Relaxed structures: MoRu3Si2

Films of MoRu3Si2 were cut with (110) or (101) faces. Each has the bulk's composition, and bare surfaces. Indices refer to the conventional cell of the ordered crystal (P4/mmm). The in-plane lattice was held at the bulk's, and all atoms relaxed.

The (110) surface of MoRu3Si2 (P4/mmm), 8.1 Å film, relaxed in r2SCAN:
24
Lattice="9.4973 0 0 0 4.0611 0 0 0 19.0721" pbc="T T F"
Si 3.207 2.031 6.391
Si 6.291 2.031 6.391
Ru 4.749 0 6.488
Ru 1.786 0 6.558
Ru 7.712 0 6.558
Mo 0 2.031 6.804
Si 3.298 0 8.441
Si 6.199 0 8.441
Mo 0 0 8.545
Ru 1.895 2.031 8.538
Ru 4.749 2.031 8.526
Ru 7.602 2.031 8.538
Ru 1.895 0 10.535
Ru 4.749 0 10.546
Ru 7.602 0 10.535
Mo 0 2.031 10.527
Si 3.298 2.031 10.631
Si 6.199 2.031 10.631
Mo 0 0 12.268
Ru 1.786 2.031 12.514
Ru 7.712 2.031 12.514
Ru 4.749 2.031 12.584
Si 3.207 0 12.681
Si 6.291 0 12.681

The (110) surface of MoRu3Si2 (P4/mmm), 8.1 Å film, relaxed in PBEsol:
24
Lattice="9.4673 0 0 0 4.0516 0 0 0 19.0721" pbc="T T F"
Si 3.2 2.026 6.377
Si 6.267 2.026 6.377
Ru 4.734 0 6.498
Ru 1.774 0 6.571
Ru 7.694 0 6.571
Mo 0 2.026 6.808
Si 3.286 0 8.449
Si 6.181 0 8.449
Ru 1.878 2.026 8.539
Ru 4.734 2.026 8.531
Ru 7.589 2.026 8.539
Mo 0 0 8.558
Ru 1.878 0 10.533
Ru 4.734 0 10.541
Ru 7.589 0 10.533
Mo 0 2.026 10.514
Si 3.286 2.026 10.623
Si 6.181 2.026 10.623
Mo 0 0 12.264
Ru 1.774 2.026 12.501
Ru 7.694 2.026 12.501
Ru 4.734 2.026 12.574
Si 3.2 0 12.695
Si 6.267 0 12.695

The (101) surface of MoRu3Si2 (P4/mmm), 11.0 Å film, relaxed in r2SCAN:
24
Lattice="9.9219 0 0 0 2.8716 0 0 0 23.0911" pbc="T T F"
Si 5.868 0 6.61
Ru 1.117 1.436 6.701
Ru 4.12 1.436 7.435
Mo 9.154 0 7.695
Si 2.253 0 8.219
Ru 6.929 1.436 8.209
Si 5.102 0 9.159
Ru 0.548 1.436 9.399
Mo 8.236 0 10.243
Ru 3.266 1.436 10.154
Ru 6.018 1.436 10.949
Si 1.503 0 11.18
Si 4.276 0 11.911
Ru 9.683 1.436 12.142
Mo 7.465 0 12.848
Ru 2.513 1.436 12.937
Ru 5.231 1.436 13.692
Si 0.677 0 13.932
Si 3.526 0 14.872
Ru 8.772 1.436 14.882
Mo 6.547 0 15.396
Ru 1.659 1.436 15.656
Ru 4.662 1.436 16.39
Si 9.833 0 16.481

The (101) surface of MoRu3Si2 (P4/mmm), 11.0 Å film, relaxed in PBEsol:
24
Lattice="9.8913 0 0 0 2.8649 0 0 0 23.0911" pbc="T T F"
Si 5.875 0 6.612
Ru 1.113 1.432 6.717
Ru 4.119 1.432 7.437
Mo 9.117 0 7.692
Si 2.263 0 8.226
Ru 6.917 1.432 8.239
Si 5.089 0 9.171
Ru 0.532 1.432 9.391
Mo 8.208 0 10.245
Ru 3.253 1.432 10.153
Ru 6.009 1.432 10.966
Si 1.493 0 11.169
Si 4.268 0 11.922
Ru 9.644 1.432 12.125
Mo 7.444 0 12.847
Ru 2.508 1.432 12.938
Ru 5.229 1.432 13.7
Si 0.672 0 13.92
Si 3.499 0 14.865
Ru 8.735 1.432 14.852
Mo 6.535 0 15.399
Ru 1.642 1.432 15.654
Ru 4.648 1.432 16.374
Si 9.777 0 16.479
